Relaxed structures: MoFeCuMg

Films of MoFeCuMg with (110) faces were cut to different thicknesses. Each has the bulk's composition, and bare surfaces. Indices refer to the conventional cell of the ordered crystal (P4mm). The in-plane lattice was held at the bulk's, and all atoms relaxed.

The (110) surface of MoFeCuMg (P4mm), 3.7 Å film, spin-polarized, relaxed in PBEsol (VASP):
8
Lattice="7.9598 0 0 0 3.735 0 0 0 14.8731" pbc="T T F"
Mg 5.831 0 6.261
Cu 2.116 0 6.526
Mo 0.163 1.868 6.659
Fe 3.829 1.868 6.713
Mo 0.163 0 8.214
Fe 3.829 0 8.161
Cu 2.116 1.868 8.347
Mg 5.831 1.868 8.612

The (110) surface of MoFeCuMg (P4mm), 5.6 Å film, spin-polarized, relaxed in PBEsol (VASP):
12
Lattice="7.9598 0 0 0 3.735 0 0 0 16.7463" pbc="T T F"
Mg 5.838 0 6.121
Cu 2.135 0 6.621
Mo 0.164 1.868 6.7
Fe 3.792 1.868 6.741
Mo 0.146 0 8.373
Fe 3.857 0 8.373
Cu 2.107 1.868 8.373
Mg 5.851 1.868 8.373
Mo 0.164 1.868 10.046
Fe 3.792 1.868 10.006
Cu 2.135 0 10.125
Mg 5.838 0 10.626

The (110) surface of MoFeCuMg (P4mm), 7.5 Å film, spin-polarized, relaxed in PBEsol (VASP):
16
Lattice="7.9598 0 0 0 3.735 0 0 0 18.6194" pbc="T T F"
Mg 5.801 0 6.081
Cu 2.165 0 6.625
Mo 0.234 1.868 6.628
Fe 3.733 1.868 6.756
Mo 0.13 0 8.242
Mg 5.864 1.868 8.268
Fe 3.865 0 8.359
Cu 2.087 1.868 8.494
Cu 2.087 0 10.126
Fe 3.865 1.868 10.261
Mg 5.864 0 10.351
Mo 0.13 1.868 10.377
Fe 3.733 0 11.863
Mo 0.234 0 11.991
Cu 2.165 1.868 11.995
Mg 5.801 1.868 12.538
